WSnS3Te (P21/m)

This crystal was built from WMoS3Te (P21/m; itself made from MoS2 by substitution) by replacing Mo by Sn.

Structure relaxed by r2SCAN+rVV10 in our DFT code. Also run on that structure: LDA (VASP). Relaxed separately: rVV10 (our DFT code).

Computing times, on virtual CPUs of a shared Intel Xeon (Granite Rapids) server
Method | k-points | One run
r2SCAN+rVV10 (our DFT code) | 6×10×3 | 4 min on 2 CPUs
rVV10 (our DFT code) | 6×10×3 | 1.9 min on 2 CPUs
LDA (VASP) | 6×10×3 | not given
HSE06 (VASP) | 3×5×2 | not given
One run is the wall time to compute the 12-atom cell from scratch, at fixed geometry with those k-points, plus any analysis of its bands, orbitals and charges, which differs between methods.

The cell's proportions changed by 27% as it relaxed. The formation energy's elemental references include the S8 molecule. The density of states is a broadened average over interpolated bands, and can be 20% or more from the value at the Fermi level itself.

Property | r2SCAN+rVV10 | rVV10 | LDA
Formation energy (eV/atom) | −0.334 | −0.319 | n/a
Volume per atom (Å³) | 23.28 | 24.29 | n/a
Bulk modulus (GPa) | n/a | 33 | n/a
Density of states within 0.4 eV of E_F (states/eV per atom) | 0.29 | 0.40 | 0.33
Shear modulus (GPa) | n/a | 9 | n/a
Highest phonon at Γ (cm⁻¹) | 398 | 370 | n/a

It has no band gap in r2SCAN+rVV10. Local-orbital vdW-DF-C09 in the program SIESTA disagrees on the formation energy, giving −0.492 eV/atom.

At 0 K, rVV10 finds no imaginary vibration at the zone centre.

The crystal is monoclinic (P21/m). Its primitive cell in extended XYZ format, in Å:
12
Lattice="6.6122 0 0.095 0 3.2952 0 0.2487 0 12.8226" pbc="T T T"
S 5.802 0.824 7.987
S 1.059 2.471 4.93
S 3.053 2.471 7.895
S 3.808 0.824 5.023
S 2.97 2.471 10.918
S 3.891 0.824 1.999
Sn 6.096 0.824 3.707
Sn 0.765 2.471 9.21
Te 5.843 0.824 11.451
Te 1.018 2.471 1.466
W 2.94 2.471 3.461
W 3.921 0.824 9.456